Relaxed structures: InVTe4

Biaxial strain was applied to InVTe4 in the (001) plane. Positive strain is tensile. Indices refer to the conventional cell of the ordered crystal (P2/m). The atoms and the rest of the lattice relaxed, so that the only stress is the imposed one.

InVTe4 (P2/m), spin-polarized, relaxed in PBE+D3(BJ) (VASP):
{"group": "P2/m", "cell": {"a": 6.028, "b": 3.656, "c": 7.433, "beta": 96.75}, "sites": [["In", "1f", 0, 0.5, 0.5], ["Te", "2m", 0.284, 0, 0.302], ["Te", "2n", 0.2631, 0.5, 0.8629], ["V", "1a", 0, 0, 0]]}

InVTe4 (P2/m), +0.75% biaxial strain in the (001) plane, spin-polarized, relaxed in PBE+D3(BJ) (VASP):
{"group": "P2/m", "cell": {"a": 6.072, "b": 3.684, "c": 7.388, "beta": 96.47}, "sites": [["In", "1f", 0, 0.5, 0.5], ["Te", "2m", 0.282, 0, 0.3025], ["Te", "2n", 0.2621, 0.5, 0.8634], ["V", "1a", 0, 0, 0]]}

InVTe4 (P2/m), +1.5% biaxial strain in the (001) plane, spin-polarized, relaxed in PBE+D3(BJ) (VASP):
{"group": "P2/m", "cell": {"a": 6.117, "b": 3.712, "c": 7.343, "beta": 96.17}, "sites": [["In", "1f", 0, 0.5, 0.5], ["Te", "2m", 0.2802, 0, 0.3029], ["Te", "2n", 0.2611, 0.5, 0.8639], ["V", "1a", 0, 0, 0]]}

InVTe4 (P2/m), +2.25% biaxial strain in the (001) plane, spin-polarized, relaxed in PBE+D3(BJ) (VASP):
{"group": "P2/m", "cell": {"a": 6.162, "b": 3.739, "c": 7.299, "beta": 95.84}, "sites": [["In", "1f", 0, 0.5, 0.5], ["Te", "2m", 0.2786, 0, 0.3032], ["Te", "2n", 0.2601, 0.5, 0.8643], ["V", "1a", 0, 0, 0]]}

InVTe4 (P2/m), +2.25% biaxial strain in the (001) plane, other dimensions held, spin-polarized, relaxed in PBE+D3(BJ) (VASP):
{"group": "P2/m", "cell": {"a": 6.162, "b": 3.739, "c": 7.435, "beta": 96.88}, "sites": [["In", "1f", 0, 0.5, 0.5], ["Te", "2m", 0.2752, 0, 0.3045], ["Te", "2n", 0.2589, 0.5, 0.867], ["V", "1a", 0, 0, 0]]}
